Relaxed structures: CdHgTe2

In CdHgTe2, every Te atom was replaced by S or Se. Each began in the structure of CdHgTe2, and the atoms and the lattice relaxed within its symmetry.

CdHgTe2 (P4/mmm), unstable to distortion according to a learned potential, relaxed in LAK (VASP):
{"group": "P4/mmm", "cell": {"a": 4.437, "c": 6.248}, "sites": [["Cd", "1a", 0, 0, 0], ["Hg", "1d", 0.5, 0.5, 0.5], ["Te", "1b", 0, 0, 0.5], ["Te", "1c", 0.5, 0.5, 0]]}

CdHgS2 (P4/mmm), unstable to distortion according to a learned potential, relaxed in LAK (VASP):
{"group": "P4/mmm", "cell": {"a": 3.969, "c": 5.607}, "sites": [["Cd", "1a", 0, 0, 0], ["Hg", "1d", 0.5, 0.5, 0.5], ["S", "1b", 0, 0, 0.5], ["S", "1c", 0.5, 0.5, 0]]}

CdHgSe2 (P4/mmm), unstable to distortion according to a learned potential, relaxed in PBEsol (Quantum ESPRESSO):
{"group": "P4/mmm", "cell": {"a": 3.995, "c": 5.665}, "sites": [["Cd", "1a", 0, 0, 0], ["Hg", "1d", 0.5, 0.5, 0.5], ["Se", "1b", 0, 0, 0.5], ["Se", "1c", 0.5, 0.5, 0]]}

CdHgSe2 (P4/mmm), unstable to distortion according to a learned potential, relaxed in LAK (VASP):
{"group": "P4/mmm", "cell": {"a": 4.146, "c": 5.857}, "sites": [["Cd", "1a", 0, 0, 0], ["Hg", "1d", 0.5, 0.5, 0.5], ["Se", "1b", 0, 0, 0.5], ["Se", "1c", 0.5, 0.5, 0]]}
